Relaxed structures: Cd8S4Se3Te

In Cd8S4Se3Te, one Se atom in 6 (site 1 of 3) was replaced by P or Cl. All runs used one cell of 32 atoms, in which the atoms and the lattice relaxed.

P substituting for Se (site 1 of 3) in Cd8S4Se3Te (Pm), 1 in 6, relaxed in PBE:
32
Lattice="1.2786 4.2495 7.3842 1.2786 -4.2495 7.3842 13.1173 0 -7.4522" pbc="T T T"
Cd 6.728 0.009 -3.748
Cd 10.415 0.134 -1.877
S 7.852 -0.001 -1.406
Cd 7.269 -2.125 -0.04
Cd 7.257 2.125 -0.041
Cd 14.102 0.016 0.113
Cd 14.102 4.233 0.113
S 11.604 -0.011 0.442
Cd 4.004 -0.002 1.735
Cd 11.023 2.125 1.766
Cd 11.056 -2.125 1.89
S 8.496 -2.125 2.236
S 8.501 2.125 2.246
Se 1.35 0.021 2.266
Cd 14.91 2.125 3.529
Cd 14.761 -2.125 3.565
Cd 8.006 -0.009 3.636
P 12.323 -2.125 4.071
Se 5.353 0 4.069
Se 12.319 2.125 4.114
Cd 11.694 -0.134 5.507
Cd 4.792 -2.125 5.566
Cd 4.798 2.125 5.57
Te 1.973 -2.125 6.004
S 9.13 0.001 5.979
Te 1.979 2.125 5.976
S 5.982 -2.125 7.829
S 12.882 0.011 7.826
S 5.987 2.125 7.829
Cd 5.283 0.002 9.12
Se 2.628 -0.021 9.65
Se 6.632 0 11.453

Cl substituting for Se (site 1 of 3) in Cd8S4Se3Te (Pm), 1 in 6, relaxed in PBE:
32
Lattice="1.3075 4.3414 7.4052 1.3075 -4.3414 7.4052 13.109 0 -7.4206" pbc="T T T"
Cd 6.685 -0.009 -3.73
Cd 10.35 -0.122 -1.712
S 7.833 0.01 -1.369
Cd 7.236 -2.171 0
Cd 7.242 2.171 0.005
Cd 14.172 -4.316 0.096
Cd 14.172 -0.026 0.096
S 11.647 0.012 0.512
Cd 10.956 -2.171 1.686
Cd 4.035 -0.003 1.743
Cd 10.985 2.171 1.818
Se 1.344 -0.025 2.247
S 8.508 -2.171 2.315
S 8.49 2.171 2.3
Cd 15.02 2.171 3.619
Cd 7.992 0.009 3.676
Se 5.351 0.003 4.111
Se 12.377 2.171 4.132
Cl 12.365 -2.171 4.15
Cd 4.843 -2.171 5.588
Cd 4.805 2.171 5.588
Cd 11.658 0.122 5.694
Te 2.02 -2.171 6.028
S 9.14 -0.01 6.036
Te 1.972 2.171 6.055
S 6.006 -2.171 7.88
S 12.954 -0.012 7.917
S 5.999 2.171 7.87
Cd 5.342 0.003 9.148
Se 2.652 0.025 9.652
Cd 2.081 -2.171 10.97
Se 6.659 -0.003 11.516
